Crystal record: TiCrO2Cl2 (Pmm2)

The starting structure is that of CrOCl (Pmmn), with 1/2 of the Cr replaced by Ti in one ordered arrangement.

Method
Structure relaxed by rVV10 in a DFT program. Also run on that structure: r2SCAN+rVV10.

Computing times, on virtual CPUs of a shared Intel Xeon (Granite Rapids) server
Method | k-points | One run
rVV10 | 12×10×5 | 1.7 min on 4 CPUs
r2SCAN+rVV10 | 12×10×5 | 2.6 min on 4 CPUs
HSEsol | 7×6×3 | 6.6 min on 4 CPUs
One run is the wall time to compute the 6-atom cell from scratch, at fixed geometry with those k-points, plus any analysis of its bands, orbitals and charges, which differs between methods.

A machine-learned potential finds that this structure, once disturbed, distorts and gains at least 10 meV per atom. The density of states is a broadened average over interpolated bands, and can be 20% or more from the value at the Fermi level itself. rVV10 often misses the gap of magnetic compounds like this one. Bulk TiCrO2Cl2 was computed with parallel spins. At its relaxed geometry under rVV10, the lower of two antiparallel starts ends within 15 meV per magnetic atom, so the true order is left open. The geometry comes from the rVV10 functional, which tends to make lattice constants too large, by up to about 3%.

Structure
The crystal is orthorhombic (Pmm2). Its primitive cell in fractional coordinates:
a, b, c = 3.285, 3.877, 7.809 Å; α, β, γ = 90°, 90°, 90°
O 0.5 0 0.9483
O 0 0.5 0.0561
Cl 0 0.5 0.6583
Cl 0.5 0 0.3334
Ti 0.5 0.5 0.8863
Cr 0 0 0.1176

Properties
Formation energy (eV/atom): rVV10 gives −2.117
Spin moment per atom (μB): rVV10 gives 0.67, r2SCAN+rVV10 gives 0.67
Volume per atom (Å³): rVV10 gives 16.58
Density of states at E_F (states/eV per atom): rVV10 gives 0.58, r2SCAN+rVV10 gives 0.43

It has no band gap in rVV10, and the states at the Fermi level are mainly Ti d and Cr d.